Cubic MnPdNiGe from first principles

MnPdNiGe was derived from MnRhNiSn (F-43m; itself made from Ni2MnSn by substitution) by replacing Sn by Ge, then replacing Rh by Pd.

We optimised the atoms and lattice with plane-wave PBEsol in GPAW, keeping the symmetry. We then ran revTPSS (VASP) on the result. For comparison we relaxed it with the machine-learned potential PET-OMat-S.

Computing times, on virtual CPUs of a shared server
Method | k-points | One run
PBEsol (GPAW) | 10×10×10 | 2.7 min on 2 CPUs
revTPSS (VASP) | 10×10×10 | not given
PET-OMat-S | n/a | under 1 s on 1 CPU
One run is the wall time to compute the 4-atom cell from scratch, at fixed geometry with those k-points, plus any analysis of its bands, orbitals and charges, which differs between methods.

A machine-learned potential finds that this structure, once disturbed, distorts and gains at least 16 meV per atom. The density of states is a broadened average over interpolated bands, and can be 20% or more from the value at the Fermi level itself. The formation energy's elemental references include antiferromagnetic fcc Mn. The Fermi velocity is from interpolated bands, which at times puts it 10 to 20% too low. Bulk MnPdNiGe was computed with parallel spins. At its relaxed geometry under PBEsol, one antiparallel start ends about 80 meV per magnetic atom higher, and no other order was tried.

data_MnPdNiGe
_symmetry_space_group_name_H-M 'F-43m'
_symmetry_Int_Tables_number 216
_cell_length_a 5.947
_cell_length_b 5.947
_cell_length_c 5.947
_cell_angle_alpha 90
_cell_angle_beta 90
_cell_angle_gamma 90
loop_
_atom_site_label
_atom_site_fract_x
_atom_site_fract_y
_atom_site_fract_z
Mn1 0 0 0
Ni1 0.25 0.25 0.75
Pd1 0.25 0.25 0.25
Ge1 0 0 0.5

Property | PBEsol | PET-OMat-S | revTPSS
Formation energy (eV/atom) | −0.204 | −0.233 | n/a
Spin moment per atom (μB) | 0.98 | n/a | 1.02
Volume per atom (Å³) | 13.15 | 13.66 | n/a
Density of states at E_F (states/eV per atom) | 0.58 | n/a | 0.53
Mean Fermi velocity (10⁵ m/s) | 4.7 | n/a | 5.2

It has no band gap in PBEsol, and the states at the Fermi level are mainly Ni d and Mn d.

At 0 K, PET-OMat-S finds it unstable against strain.